Computed properties of PbBeZn2Te4 (P3m1)

PbBeZn2Te4 was derived from PbCdZn2Se4 (P3m1; itself made from CdSe by substitution) by replacing Cd by Be, then replacing Se by Te.

Structure relaxed by HSE06 in the program VASP. Also run on that structure: GLLB-SC (GPAW). Relaxed separately: r2SCAN (VASP) and the machine-learned potential PET-OMat-S+D3(BJ).

Computing times, on virtual CPUs of a shared Intel Xeon server
Method | k-points | One run
HSE06 (VASP) | 4×4×1 | not given
r2SCAN (VASP) | 6×6×2 | not given
GLLB-SC (GPAW) | 6×6×2 | 45 s on 2 CPUs
HLE17 (VASP) | 6×6×2 | not given
r2SCANh (VASP) | 4×4×1 | not given
PET-OMat-S+D3(BJ) | n/a | under 1 s on 1 CPU
One run is the wall time to compute the 8-atom cell from scratch, at fixed geometry with those k-points, plus any analysis of its bands, orbitals and charges, which differs between methods. Semilocal runs correct the energies, forces and stresses of HSE06 (VASP) for a coarse k-mesh, and a single run's time leaves them out.

A machine-learned potential finds that this structure, once disturbed, distorts and gains at least 43 meV per atom. Spin-orbit coupling is left out of the properties listed below, though the crystal holds Pb and Te. The HSE06 k-mesh is coarse, which can put its gap about 0.05 eV off.

Trigonal, P3m1 (No. 156), with a = 4.265 Å, c = 15.605 Å
Zn 1b (1/3, 2/3, 0.2780), 1a (0, 0, 0.5091)
Te 1b (1/3, 2/3, 0.4519), 1a (0, 0, 0.2186), 1b (1/3, 2/3, 0.8862), 1a (0, 0, 0.6838)
Be 1b (1/3, 2/3, 0.7262)
Pb 1a (0, 0, 0.9980)

Be has 4 Te at 2.50 to 2.55 Å; Zn has 4 Te at 2.62 to 2.73 Å.

Property | HSE06 | r2SCAN | PET-OMat-S+D3(BJ) | GLLB-SC
Band gap (eV) | 0.94 | 0.57 | n/a | 1.18
Formation energy (eV/atom) | −0.422 | −0.405 | −0.240 | n/a
Volume per atom (Å³) | 30.73 | 30.63 | 30.01 | n/a
Harmonic-mean electron mass (m_e) | 0.731 | 0.763 | n/a | 0.799
Harmonic-mean hole mass (m_e) | 0.36 | 0.35 | n/a | 0.37

In HSE06 the gap is indirect; the valence edge is mainly Te p; the conduction edge is mainly Pb p and Te p.

At 0 K, PET-OMat-S+D3(BJ) finds a vibration that is very soft or unstable.